Relaxed structures: TiGe3O8

One point defect at a time was put into TiGe3O8: O vacancy (site 1 of 4); O vacancy (site 3 of 4); Ge vacancy (site 2 of 2). The perfect cell has 48 atoms. Its lattice was held, and the atoms relaxed.

TiGe3O8 (P2/m), relaxed in HSE06:
{"group": "P2/m", "cell": {"a": 4.459, "b": 2.876, "c": 8.927, "beta": 90.12}, "sites": [["Ge", "1a", 0, 0, 0], ["Ge", "2n", 0.4997, 0.5, 0.2447], ["O", "2m", 0.3069, 0, 0.8512], ["O", "2m", 0.3097, 0, 0.3407], ["O", "2n", 0.191, 0.5, 0.0963], ["O", "2n", 0.201, 0.5, 0.6006], ["Ti", "1c", 0, 0, 0.5]]}

A neutral O vacancy (site 1 of 4) in TiGe3O8 (P2/m), 48-atom cell, relaxed in HSE06:
47
Lattice="-4.459 5.7511 -0.0048 -4.459 -5.7511 -0.0048 -4.4493 0 8.9218" pbc="T T T"
Ge -4.436 -2.885 0.01
Ge -4.436 2.885 0.01
O -5.332 -4.305 0.836
O -5.332 4.305 0.836
O -5.279 -1.429 0.853
O -5.279 1.429 0.853
O -3.082 -2.913 1.348
O -7.614 0 1.257
O -3.079 0 1.31
O -3.082 2.913 1.348
Ge -6.655 -1.361 2.188
Ge -2.234 -1.448 2.169
Ge -6.655 1.361 2.188
Ge -2.234 1.448 2.169
O -5.838 -2.895 3.048
O -10.314 0 3.032
O -5.838 2.895 3.048
O -3.61 -1.406 3.533
O -3.61 1.406 3.533
O -8.017 -1.412 3.599
O -8.017 1.412 3.599
Ti -4.474 -2.888 4.435
Ti -8.936 0 4.448
Ti -4.474 2.888 4.435
Ti -4.32 0 4.596
O -5.377 -1.409 5.317
O -5.377 1.409 5.317
O -9.833 -1.453 5.369
O -9.833 1.453 5.369
O -7.537 -2.883 5.871
O -7.558 0 5.89
O -3.051 0 5.909
O -7.537 2.883 5.871
Ge -6.695 -1.437 6.713
Ge -6.695 1.437 6.713
Ge -11.11 -1.47 6.763
Ge -11.11 1.47 6.763
O -10.264 -2.894 7.587
O -10.27 0 7.591
O -5.816 0 7.566
O -10.264 2.894 7.587
O -8.058 -4.307 8.037
O -8.058 4.307 8.037
O -8.043 -1.446 8.057
O -8.043 1.446 8.057
Ge -8.884 0 8.902
Ge -4.477 0 8.896

A neutral O vacancy (site 1 of 4) in TiGe3O8 (P2/m), 48-atom cell, relaxed in PBEsol:
47
Lattice="-4.4805 5.777 -0.0034 -4.4805 -5.777 -0.0034 -4.4736 0 8.9591" pbc="T T T"
Ge -4.46 -2.898 0.007
Ge -4.46 2.898 0.007
O -5.35 -4.325 0.848
O -5.35 4.325 0.848
O -5.3 -1.434 0.866
O -5.3 1.434 0.866
O -3.095 -2.919 1.35
O -7.635 0 1.273
O -3.087 0 1.309
O -3.095 2.919 1.35
Ge -6.697 -1.394 2.194
Ge -2.245 -1.448 2.184
Ge -6.697 1.394 2.194
Ge -2.245 1.448 2.184
O -5.859 -2.92 3.065
O -10.357 0 3.054
O -5.859 2.92 3.065
O -3.635 -1.406 3.546
O -3.635 1.406 3.546
O -8.046 -1.413 3.622
O -8.046 1.413 3.622
Ti -4.486 -2.906 4.455
Ti -8.982 0 4.473
Ti -4.486 2.906 4.455
Ti -4.349 0 4.618
O -5.412 -1.416 5.333
O -5.412 1.416 5.333
O -9.886 -1.462 5.394
O -9.886 1.462 5.394
O -7.583 -2.897 5.892
O -7.606 0 5.915
O -3.074 0 5.934
O -7.583 2.897 5.892
Ge -6.728 -1.442 6.737
Ge -6.728 1.442 6.737
Ge -11.164 -1.476 6.789
Ge -11.164 1.476 6.789
O -10.322 -2.909 7.626
O -10.327 0 7.63
O -5.848 0 7.6
O -10.322 2.909 7.626
O -8.099 -4.327 8.07
O -8.09 -1.453 8.086
O -8.09 1.453 8.086
O -8.099 4.327 8.07
Ge -8.93 0 8.937
Ge -4.499 0 8.934

A neutral O vacancy (site 1 of 4) in TiGe3O8 (P2/m), 48-atom cell, relaxed in r2SCAN:
47
Lattice="-4.4656 5.7654 -0.0047 -4.4656 -5.7654 -0.0047 -4.4563 0 8.9358" pbc="T T T"
Ge -4.445 -2.892 0.008
Ge -4.445 2.892 0.008
O -5.335 -4.317 0.842
O -5.335 4.317 0.842
O -5.287 -1.432 0.858
O -5.287 1.432 0.858
O -3.086 -2.916 1.342
O -7.615 0 1.262
O -3.081 0 1.303
O -3.086 2.916 1.342
Ge -6.67 -1.379 2.186
Ge -2.237 -1.448 2.17
Ge -6.67 1.379 2.186
Ge -2.237 1.448 2.17
O -5.843 -2.91 3.049
O -10.326 0 3.034
O -5.843 2.91 3.049
O -3.613 -1.407 3.53
O -3.613 1.407 3.53
O -8.016 -1.413 3.6
O -8.016 1.413 3.6
Ti -4.475 -2.898 4.442
Ti -4.475 2.898 4.442
Ti -8.95 0 4.457
Ti -4.334 0 4.6
O -5.394 -1.414 5.33
O -5.394 1.414 5.33
O -9.854 -1.456 5.384
O -9.854 1.456 5.384
O -7.551 -2.89 5.884
O -7.573 0 5.905
O -3.059 0 5.922
O -7.551 2.89 5.884
Ge -6.705 -1.44 6.727
Ge -6.705 1.44 6.727
Ge -11.127 -1.472 6.775
Ge -11.127 1.472 6.775
O -10.282 -2.901 7.607
O -10.288 0 7.61
O -5.825 0 7.585
O -10.282 2.901 7.607
O -8.069 -4.319 8.049
O -8.069 4.319 8.049
O -8.059 -1.45 8.067
O -8.059 1.45 8.067
Ge -8.899 0 8.915
Ge -4.482 0 8.911

A neutral O vacancy (site 1 of 4) in TiGe3O8 (P2/m), 48-atom cell, relaxed in r2SCAN+rVV10:
47
Lattice="-4.4525 5.762 -0.0046 -4.4525 -5.762 -0.0046 -4.4433 0 8.9103" pbc="T T T"
Ge -4.431 -2.891 0.009
Ge -4.431 2.891 0.009
O -5.321 -4.315 0.841
O -5.321 4.315 0.841
O -5.273 -1.431 0.857
O -5.273 1.431 0.857
O -3.077 -2.917 1.338
O -7.591 0 1.262
O -3.073 0 1.297
O -3.077 2.917 1.338
Ge -6.644 -1.374 2.187
Ge -2.232 -1.449 2.163
Ge -6.644 1.374 2.187
Ge -2.232 1.449 2.163
O -5.824 -2.908 3.041
O -10.295 0 3.026
O -5.824 2.908 3.041
O -3.602 -1.406 3.516
O -3.602 1.406 3.516
O -7.988 -1.412 3.589
O -7.988 1.412 3.589
Ti -4.459 -2.897 4.43
Ti -8.925 0 4.444
Ti -4.459 2.897 4.43
Ti -4.331 0 4.579
O -5.383 -1.415 5.313
O -5.383 1.415 5.313
O -9.827 -1.455 5.368
O -9.827 1.455 5.368
O -7.532 -2.889 5.866
O -7.554 0 5.888
O -3.055 0 5.902
O -7.532 2.889 5.866
Ge -6.685 -1.439 6.708
Ge -6.685 1.439 6.708
Ge -11.096 -1.47 6.755
Ge -11.096 1.47 6.755
O -10.25 -2.899 7.585
O -10.256 0 7.589
O -5.806 0 7.564
O -10.25 2.899 7.585
O -8.045 -4.317 8.026
O -8.033 -1.45 8.044
O -8.033 1.45 8.044
O -8.045 4.317 8.026
Ge -8.873 0 8.889
Ge -4.467 0 8.887

A neutral O vacancy (site 3 of 4) in TiGe3O8 (P2/m), 48-atom cell, relaxed in HSE06:
47
Lattice="-4.459 5.7511 -0.0048 -4.459 -5.7511 -0.0048 -4.4493 0 8.9218" pbc="T T T"
Ge -4.442 -2.875 0.008
Ge -4.442 2.875 0.008
O -5.297 -1.424 0.837
O -5.297 1.424 0.837
O -5.267 -4.344 0.881
O -5.267 4.344 0.881
O -3.084 -2.864 1.315
O -3.074 0 1.32
O -3.084 2.864 1.315
Ge -6.698 -1.355 2.146
Ge -6.698 1.355 2.146
Ge -2.236 -1.447 2.201
Ge -2.236 1.447 2.201
O -5.848 -2.84 3.015
O -10.313 0 3.043
O -5.848 2.84 3.015
O -5.758 0 3.118
O -8.053 -1.417 3.551
O -3.543 -1.446 3.581
O -8.053 1.417 3.551
O -3.543 1.446 3.581
Ti -4.484 -2.876 4.426
Ti -4.484 2.876 4.426
Ti -8.92 0 4.45
Ti -4.44 0 4.484
O -9.82 -1.452 5.36
O -5.353 -1.45 5.37
O -5.353 1.45 5.37
O -9.82 1.452 5.36
O -7.545 -2.896 5.888
O -7.542 0 5.863
O -3.065 0 5.922
O -7.545 2.896 5.888
Ge -6.71 -1.46 6.695
Ge -11.115 -1.436 6.732
Ge -11.115 1.436 6.732
Ge -6.71 1.46 6.695
O -10.273 -2.889 7.603
O -10.248 0 7.586
O -5.859 0 7.551
O -10.273 2.889 7.603
O -8.045 -1.443 8.046
O -8.045 1.443 8.046
O -8.025 -4.349 8.113
O -8.025 4.349 8.113
Ge -4.575 0 8.805
Ge -8.881 0 8.903

A neutral O vacancy (site 3 of 4) in TiGe3O8 (P2/m), 48-atom cell, relaxed in PBEsol:
47
Lattice="-4.4805 5.777 -0.0034 -4.4805 -5.777 -0.0034 -4.4736 0 8.9591" pbc="T T T"
Ge -4.464 -2.888 0.006
Ge -4.464 2.888 0.006
O -5.323 -1.429 0.845
O -5.323 1.429 0.845
O -5.281 -4.362 0.9
O -5.281 4.362 0.9
O -3.094 -2.866 1.316
O -3.084 0 1.319
O -3.094 2.866 1.316
Ge -6.723 -1.385 2.169
Ge -2.247 -1.447 2.214
Ge -6.723 1.385 2.169
Ge -2.247 1.447 2.214
O -5.872 -2.859 3.036
O -5.872 2.859 3.036
O -10.361 0 3.067
O -5.794 0 3.121
O -8.096 -1.42 3.563
O -3.566 -1.447 3.598
O -8.096 1.42 3.563
O -3.566 1.447 3.598
Ti -4.495 -2.893 4.448
Ti -4.495 2.893 4.448
Ti -8.968 0 4.475
Ti -4.466 0 4.507
O -9.874 -1.461 5.384
O -5.385 -1.457 5.387
O -9.874 1.461 5.384
O -5.385 1.457 5.387
O -7.593 -2.908 5.909
O -7.585 0 5.884
O -3.093 0 5.941
O -7.593 2.908 5.909
Ge -6.742 -1.465 6.722
Ge -6.742 1.465 6.722
Ge -11.17 -1.442 6.758
Ge -11.17 1.442 6.758
O -10.331 -2.905 7.64
O -10.306 0 7.622
O -5.89 0 7.59
O -10.331 2.905 7.64
O -8.063 -4.366 8.146
O -8.093 -1.449 8.072
O -8.093 1.449 8.072
O -8.063 4.366 8.146
Ge -8.928 0 8.937
Ge -4.59 0 8.85

A neutral O vacancy (site 3 of 4) in TiGe3O8 (P2/m), 48-atom cell, relaxed in r2SCAN:
47
Lattice="-4.4656 5.7654 -0.0047 -4.4656 -5.7654 -0.0047 -4.4563 0 8.9358" pbc="T T T"
Ge -4.449 -2.882 0.006
Ge -4.449 2.882 0.006
O -5.306 -1.427 0.841
O -5.306 1.427 0.841
O -5.274 -4.352 0.887
O -5.274 4.352 0.887
O -3.089 -2.864 1.31
O -3.079 0 1.315
O -3.089 2.864 1.31
Ge -6.705 -1.371 2.152
Ge -2.238 -1.447 2.202
Ge -6.705 1.371 2.152
Ge -2.238 1.447 2.202
O -5.855 -2.851 3.019
O -10.326 0 3.046
O -5.855 2.851 3.019
O -5.773 0 3.109
O -8.058 -1.42 3.548
O -8.058 1.42 3.548
O -3.545 -1.446 3.581
O -3.545 1.446 3.581
Ti -4.484 -2.885 4.434
Ti -4.484 2.885 4.434
Ti -8.936 0 4.461
Ti -4.45 0 4.493
O -9.843 -1.456 5.374
O -5.369 -1.453 5.381
O -9.843 1.456 5.374
O -5.369 1.453 5.381
O -7.559 -2.902 5.9
O -7.555 0 5.876
O -3.074 0 5.932
O -7.559 2.902 5.9
Ge -6.718 -1.462 6.711
Ge -11.133 -1.439 6.745
Ge -11.133 1.439 6.745
Ge -6.718 1.462 6.711
O -10.29 -2.897 7.621
O -10.266 0 7.603
O -5.865 0 7.572
O -10.29 2.897 7.621
O -8.037 -4.357 8.122
O -8.06 -1.446 8.055
O -8.06 1.446 8.055
O -8.037 4.357 8.122
Ge -4.573 0 8.827
Ge -8.896 0 8.916

A neutral O vacancy (site 3 of 4) in TiGe3O8 (P2/m), 48-atom cell, relaxed in r2SCAN+rVV10:
47
Lattice="-4.4525 5.762 -0.0046 -4.4525 -5.762 -0.0046 -4.4433 0 8.9103" pbc="T T T"
Ge -4.438 -2.879 0.005
Ge -4.438 2.879 0.005
O -5.293 -1.425 0.841
O -5.293 1.425 0.841
O -5.258 -4.348 0.888
O -5.258 4.348 0.888
O -3.081 -2.862 1.305
O -3.07 0 1.31
O -3.081 2.862 1.305
Ge -6.692 -1.368 2.141
Ge -6.692 1.368 2.141
Ge -2.23 -1.447 2.195
Ge -2.23 1.447 2.195
O -5.837 -2.846 3.01
O -10.293 0 3.039
O -5.837 2.846 3.01
O -5.76 0 3.095
O -8.033 -1.419 3.535
O -8.033 1.419 3.535
O -3.533 -1.444 3.569
O -3.533 1.444 3.569
Ti -4.47 -2.883 4.42
Ti -4.47 2.883 4.42
Ti -8.91 0 4.451
Ti -4.438 0 4.479
O -9.815 -1.455 5.359
O -5.354 -1.452 5.366
O -9.815 1.455 5.359
O -5.354 1.452 5.366
O -7.539 -2.899 5.882
O -7.533 0 5.859
O -3.069 0 5.913
O -7.539 2.899 5.882
Ge -6.696 -1.46 6.694
Ge -11.102 -1.439 6.725
Ge -11.102 1.439 6.725
Ge -6.696 1.46 6.694
O -10.258 -2.895 7.601
O -10.236 0 7.582
O -5.842 0 7.557
O -10.258 2.895 7.601
O -8.035 -1.444 8.032
O -8.035 1.444 8.032
O -8.011 -4.352 8.097
O -8.011 4.352 8.097
Ge -4.548 0 8.813
Ge -8.87 0 8.891

A neutral Ge vacancy (site 2 of 2) in TiGe3O8 (P2/m), 48-atom cell, spin-polarized, relaxed in HSE06:
{"group": "C2/m", "cell": {"a": 8.918, "b": 11.502, "c": 9.97, "beta": 116.44}, "sites": [["Ge", "2b", 0, 0.5, 0], ["Ge", "4g", 0, 0.252, 0], ["Ge", "8j", 0.1288, 0.3791, 0.7585], ["Ge", "8j", 0.1325, 0.1254, 0.7494], ["O", "4i", 0.0129, 0, 0.3414], ["O", "4i", 0.0244, 0.5, 0.348], ["O", "4i", 0.2286, 0.5, 0.1479], ["O", "4i", 0.2371, 0, 0.1511], ["O", "8j", 0.0137, 0.2505, 0.3379], ["O", "8j", 0.0437, 0.1321, 0.8932], ["O", "8j", 0.0448, 0.3758, 0.9032], ["O", "8j", 0.1993, 0.3733, 0.6005], ["O", "8j", 0.1997, 0.1256, 0.5989], ["O", "8j", 0.2234, 0.2473, 0.1482], ["Ti", "4f", 0.25, 0.25, 0.5], ["Ti", "4i", 0.2481, 0.5, 0.5062]]}

A neutral Ge vacancy (site 2 of 2) in TiGe3O8 (P2/m), 48-atom cell, spin-polarized, relaxed in PBEsol:
{"group": "C2/m", "cell": {"a": 8.961, "b": 11.554, "c": 10.014, "beta": 116.49}, "sites": [["Ge", "2b", 0, 0.5, 0], ["Ge", "4g", 0, 0.2446, 0], ["Ge", "8j", 0.1275, 0.3773, 0.7566], ["Ge", "8j", 0.1276, 0.1254, 0.7559], ["O", "4i", 0.0154, 0, 0.3418], ["O", "4i", 0.023, 0.5, 0.3453], ["O", "4i", 0.2271, 0.5, 0.1501], ["O", "4i", 0.2318, 0, 0.1507], ["O", "8j", 0.0163, 0.2521, 0.3433], ["O", "8j", 0.047, 0.3751, 0.9041], ["O", "8j", 0.0499, 0.1316, 0.8982], ["O", "8j", 0.1976, 0.1258, 0.6], ["O", "8j", 0.2004, 0.3753, 0.6006], ["O", "8j", 0.2259, 0.248, 0.1506], ["Ti", "4f", 0.25, 0.25, 0.5], ["Ti", "4i", 0.2477, 0, 0.4989]]}

A neutral Ge vacancy (site 2 of 2) in TiGe3O8 (P2/m), 48-atom cell, spin-polarized, relaxed in r2SCAN:
{"group": "C2/m", "cell": {"a": 8.931, "b": 11.531, "c": 9.985, "beta": 116.45}, "sites": [["Ge", "2b", 0, 0.5, 0], ["Ge", "4g", 0, 0.2496, 0], ["Ge", "8j", 0.1297, 0.3788, 0.7599], ["Ge", "8j", 0.1319, 0.1251, 0.752], ["O", "4i", 0.0136, 0, 0.3416], ["O", "4i", 0.023, 0.5, 0.3456], ["O", "4i", 0.2278, 0.5, 0.1479], ["O", "4i", 0.2337, 0, 0.1498], ["O", "8j", 0.0143, 0.2503, 0.3373], ["O", "8j", 0.044, 0.1325, 0.893], ["O", "8j", 0.0457, 0.3755, 0.9038], ["O", "8j", 0.1974, 0.3736, 0.6002], ["O", "8j", 0.1989, 0.1257, 0.5998], ["O", "8j", 0.2234, 0.2472, 0.1486], ["Ti", "4f", 0.25, 0.25, 0.5], ["Ti", "4i", 0.2488, 0.5, 0.5049]]}

A neutral Ge vacancy (site 2 of 2) in TiGe3O8 (P2/m), 48-atom cell, spin-polarized, relaxed in r2SCAN+rVV10:
{"group": "C2/m", "cell": {"a": 8.905, "b": 11.524, "c": 9.957, "beta": 116.44}, "sites": [["Ge", "2b", 0, 0.5, 0], ["Ge", "4g", 0, 0.2493, 0], ["Ge", "8j", 0.1302, 0.3788, 0.7603], ["Ge", "8j", 0.1318, 0.1251, 0.7523], ["O", "4i", 0.0141, 0, 0.3418], ["O", "4i", 0.0227, 0.5, 0.3451], ["O", "4i", 0.2276, 0.5, 0.1479], ["O", "4i", 0.2322, 0, 0.1489], ["O", "8j", 0.0147, 0.2502, 0.3372], ["O", "8j", 0.0438, 0.1319, 0.8931], ["O", "8j", 0.0458, 0.3754, 0.9037], ["O", "8j", 0.1969, 0.3736, 0.6002], ["O", "8j", 0.1987, 0.1257, 0.5998], ["O", "8j", 0.2233, 0.2474, 0.1486], ["Ti", "4f", 0.25, 0.25, 0.5], ["Ti", "4i", 0.2488, 0.5, 0.5048]]}
